Relaxed structures: Ag

Films of Ag with (0001) faces were cut to different thicknesses. Each has the bulk's composition, and bare surfaces. The in-plane lattice was held at the bulk's, and all atoms relaxed.

The (0001) surface of Ag (P63/mmc), 4.7 Å film, relaxed in r2SCAN (VASP):
2
Lattice="2.888 0 0 -1.444 2.5011 0 0 0 15.3678" pbc="T T F"
Ag 1.444 0.834 6.507
Ag 0 1.667 8.861

The (0001) surface of Ag (P63/mmc), 4.7 Å film, relaxed in LDA (Quantum ESPRESSO):
2
Lattice="2.8152 0 0 -1.4076 2.438 0 0 0 15.3678" pbc="T T F"
Ag 1.408 0.813 6.537
Ag 0 1.625 8.831

The (0001) surface of Ag (P63/mmc), 7.1 Å film, relaxed in r2SCAN (VASP):
3
Lattice="2.888 0 0 -1.444 2.5011 0 0 0 17.7357" pbc="T T F"
Ag 1.444 0.834 6.501
Ag 0 1.667 8.868
Ag 1.444 0.834 11.234

The (0001) surface of Ag (P63/mmc), 7.1 Å film, relaxed in LDA (Quantum ESPRESSO):
3
Lattice="2.8152 0 0 -1.4076 2.438 0 0 0 17.7357" pbc="T T F"
Ag 1.408 0.813 6.559
Ag 0 1.625 8.868
Ag 1.408 0.813 11.177

The (0001) surface of Ag (P63/mmc), 9.5 Å film, relaxed in r2SCAN (VASP):
4
Lattice="2.888 0 0 -1.444 2.5011 0 0 0 20.1035" pbc="T T F"
Ag 1.444 0.834 6.492
Ag 0 1.667 8.859
Ag 1.444 0.834 11.244
Ag 0 1.667 13.611

The (0001) surface of Ag (P63/mmc), 9.5 Å film, relaxed in LDA (Quantum ESPRESSO):
4
Lattice="2.8152 0 0 -1.4076 2.438 0 0 0 20.1035" pbc="T T F"
Ag 1.408 0.813 6.582
Ag 0 1.625 8.89
Ag 1.408 0.813 11.214
Ag 0 1.625 13.521

The (0001) surface of Ag (P63/mmc), 11.8 Å film, relaxed in r2SCAN (VASP):
5
Lattice="2.888 0 0 -1.444 2.5011 0 0 0 22.4713" pbc="T T F"
Ag 1.444 0.834 6.46
Ag 0 1.667 8.847
Ag 1.444 0.834 11.236
Ag 0 1.667 13.624
Ag 1.444 0.834 16.011

The (0001) surface of Ag (P63/mmc), 11.8 Å film, relaxed in LDA (Quantum ESPRESSO):
5
Lattice="2.8152 0 0 -1.4076 2.438 0 0 0 22.4713" pbc="T T F"
Ag 1.408 0.813 6.583
Ag 0 1.625 8.905
Ag 1.408 0.813 11.236
Ag 0 1.625 13.566
Ag 1.408 0.813 15.888
